Relaxed structures: SnGeO4

Shear strain was applied to SnGeO4 between [001] and [010]. The strain is the decrease of the right angle between them, in hundredths of a radian. Indices refer to the conventional cell of the ordered crystal (Cmmm). On the tetragonal axes of the simpler crystal in which Ge and Sn aren't told apart, [001] is of the type <001> and [010] is of the type <110>. Only the atoms relaxed in the strained cells.

SnGeO4 (Cmmm), +1.8% shear strain between [001] and [010], relaxed in PBEsol (VASP):
{"group": "C2/m", "cell": {"a": 6.562, "b": 6.451, "c": 3.06, "beta": 91.03}, "sites": [["Ge", "2d", 0, 0.5, 0.5], ["O", "4h", 0, 0.2081, 0.5], ["O", "4i", 0.1831, 0.5, 0.0014], ["Sn", "2a", 0, 0, 0]]}

SnGeO4 (Cmmm), +3.6% shear strain between [001] and [010], relaxed in PBEsol (VASP):
{"group": "C2/m", "cell": {"a": 6.563, "b": 6.451, "c": 3.061, "beta": 92.06}, "sites": [["Ge", "2d", 0, 0.5, 0.5], ["O", "4h", 0, 0.2081, 0.5], ["O", "4i", 0.1831, 0.5, 0.0028], ["Sn", "2a", 0, 0, 0]]}

SnGeO4 (Cmmm), +5.4% shear strain between [001] and [010], relaxed in PBEsol (VASP):
{"group": "C2/m", "cell": {"a": 6.564, "b": 6.451, "c": 3.061, "beta": 93.09}, "sites": [["Ge", "2d", 0, 0.5, 0.5], ["O", "4h", 0, 0.2081, 0.5], ["O", "4i", 0.1833, 0.5, 0.0043], ["Sn", "2a", 0, 0, 0]]}
